Relaxed structures: MnCl2

In MnCl2, one Cl atom in 24 was replaced by O or Se. All runs used one cell of 36 atoms, in which the atoms and the lattice relaxed.

O substituting for Cl in MnCl2 (C2/m), 1 in 24, spin-polarized, relaxed in rVV10:
36
Lattice="2.1432 -7.2914 -5.7896 6.2963 7.2662 -0.0068 4.2355 -7.3121 5.804" pbc="T T T"
Cl 6.23 -3.849 -4.483
Cl 3.188 -5.419 -4.307
Cl 2.105 -3.575 -1.452
Cl 5.306 -9.133 -1.422
Cl 8.478 -7.346 -1.435
Cl 5.289 -5.476 -1.418
Cl 8.449 -3.696 -1.407
Cl 5.236 -1.807 -1.427
Cl 8.43 0.002 -1.415
Cl 5.122 1.737 -1.396
O 2.242 0.161 -0.691
Mn 0.278 0.001 -0.185
Mn 3.056 -1.641 -0.109
Mn 6.284 3.595 -0.066
Mn 6.366 -10.946 -0.008
Mn 9.547 -9.171 -0.047
Mn 6.359 -7.304 -0.009
Mn 9.539 -5.549 0.013
Mn 3.188 -5.414 0.006
Mn 6.309 -3.655 0.005
Mn 9.488 -1.85 -0.022
Mn 6.317 -0.033 -0.002
Mn 3.027 1.612 0.074
Cl 10.62 -7.383 1.341
Cl 7.423 -9.126 1.399
Cl 4.241 -7.287 1.411
Cl 7.39 -5.498 1.41
Cl 10.554 -3.698 1.399
Cl 4.175 -3.558 1.359
Cl 7.386 -1.852 1.411
Cl 7.36 1.817 1.38
Cl 7.278 5.391 1.4
Cl 4.276 0.004 1.513
Cl 9.539 -1.866 4.338
Cl 3.25 -5.52 4.373
Cl 6.344 -3.782 4.391

Se substituting for Cl in MnCl2 (C2/m), 1 in 24, spin-polarized, relaxed in rVV10:
36
Lattice="2.1836 -7.348 -5.7945 6.3872 7.3536 -0.0508 4.2064 -7.3615 5.7657" pbc="T T T"
Cl 3.236 -5.49 -4.359
Cl 6.386 -3.759 -4.444
Cl 8.511 -7.35 -1.465
Cl 11.702 -5.512 -1.465
Cl 8.528 -3.672 -1.451
Se 2.193 -0.038 -1.516
Cl 8.55 0.005 -1.465
Cl 5.32 -9.187 -1.418
Cl 5.316 -5.509 -1.419
Cl 2.132 -3.665 -1.382
Cl 5.339 -1.845 -1.436
Cl 5.339 1.838 -1.419
Mn 9.586 -9.215 -0.06
Mn 6.428 0 -0.091
Mn 6.39 -11.041 -0.025
Mn 6.404 -7.35 -0.049
Mn 3.19 -5.491 0
Mn 9.596 -5.529 -0.05
Mn 6.399 -3.665 -0.047
Mn 9.591 -1.836 -0.045
Mn 3.15 -1.742 -0.03
Mn 0.093 -0.006 -0.037
Mn 3.137 1.74 -0.044
Mn 6.375 3.674 -0.012
Cl 7.461 -9.191 1.348
Cl 10.646 -7.371 1.322
Cl 4.215 -3.579 1.34
Cl 4.268 -7.326 1.399
Cl 7.453 -5.493 1.351
Cl 10.645 -3.667 1.35
Cl 7.454 -1.819 1.357
Cl 4.228 -0.024 1.372
Cl 7.451 1.817 1.363
Cl 7.44 5.484 1.395
Cl 6.324 -3.692 4.344
Cl 9.511 -1.871 4.345
